Computed properties of CFN (Pmmn)

This crystal was modelled from CClN (Pmmn) by replacing Cl by F.

Method
We optimised the atoms and lattice with plane-wave rVV10 in our DFT code, keeping the symmetry. We then ran the hybrid HSE06+D3(BJ) (VASP) on the result. For comparison we relaxed it with r2SCAN+D3(BJ) (our DFT code).

Computing times, on virtual CPUs of a shared AMD EPYC server
Method | k-points | One run
rVV10 (our DFT code) | 7×5×5 | 11 s on 1 CPU
r2SCAN+D3(BJ) (our DFT code) | 7×5×5 | 7.7 s on 1 CPU
r2SCAN-L (VASP) | 7×5×5 | not given
HSE06+D3(BJ) (VASP) | 4×3×3 | not given
HISS (our DFT code) | 4×3×3 | 19 s on 1 CPU
HSE06+BSE (VASP) | 9×7×6 | not given
One run is the wall time to compute the 6-atom cell from scratch, at fixed geometry with those k-points, plus any analysis of its bands, orbitals and charges, which differs between methods. The time of a method with +BSE in its name includes its semilocal bands and screening, but not the run whose gap it borrows.

The cell's proportions changed by 38% as it relaxed. The formation energy's elemental references include diamond-cubic C.

Structure
The crystal is orthorhombic (Pmmn). Its primitive cell in JSON:
{"lattice_angstrom": [[4.268, 0.0, 0.0], [0.0, 4.4359, 0.0], [0.0, 0.0, 5.3479]], "species": ["C", "C", "N", "N", "F", "F"], "fractional": [[0.0, 0.0, 0.5804], [0.5, 0.5, 0.4196], [0.5, 0.5, 0.6376], [0.0, 0.0, 0.3624], [0.0, 0.0, 0.8175], [0.5, 0.5, 0.1825]]}

Properties
Method | Band gap (eV) | Formation energy (eV/atom) | Volume per atom (Å³) | Mean static permittivity
rVV10 | 5.19 | −0.118 | 16.87 | n/a
HSE06+D3(BJ) | 7.01 | n/a | n/a | n/a
r2SCAN+D3(BJ) | 6.11 | −0.104 | 17.01 | 3.2

In rVV10 the gap is indirect; the valence edge is mainly N p and C p; the conduction edge is mainly C s. In Quantum ESPRESSO, rVV10 gives a volume per atom of 16.49 Å³. The machine-learned potential SevenNet-l3i5+D3(BJ) has no result, as it relaxes the crystal to another structure. Excitons were added by the Bethe-Salpeter equation (HSE06+BSE, in VASP), on PBEsol bands moved rigidly to the gap of HSE06+D3(BJ). In tests, such excitons' binding energies lay up to 35% above those of published calculations. The ions are held still. In a polar crystal their screening weakens the real binding, at times severalfold if it is well under 1 eV. The equation's k-mesh and limited bands can put its refractive index 5% off, or 10% near the absorption edge. HSE06's gap is often 1 to 3 eV too narrow in a wide-gap crystal, and about 1 eV in a thin film, which puts the excitons too low by as much, and an index up to 15% too high. In HSE06+BSE, the lowest direct exciton's binding energy is 3.48 eV, the lowest bright exciton's energy is 4.09 eV and the mean refractive index at 589 nm is 1.52. The binding energy counts from the smallest direct gap, and that exciton is dark or weak. The cohesive energies that follow leave out zero-point motion and spin-orbit coupling. Auxiliary-field quantum Monte Carlo (AFQMC, in our DFT code with VASP) gives a cohesive energy of 4.47 ± 0.05 eV/atom at the rVV10 geometry, while PBEsol gives 5.06, r2SCAN gives 4.47, Hartree-Fock gives 2.43 and the RPA on Hartree-Fock's orbitals gives 3.99.

Stability
At 0 K, rVV10 finds almost no stiffness against one strain.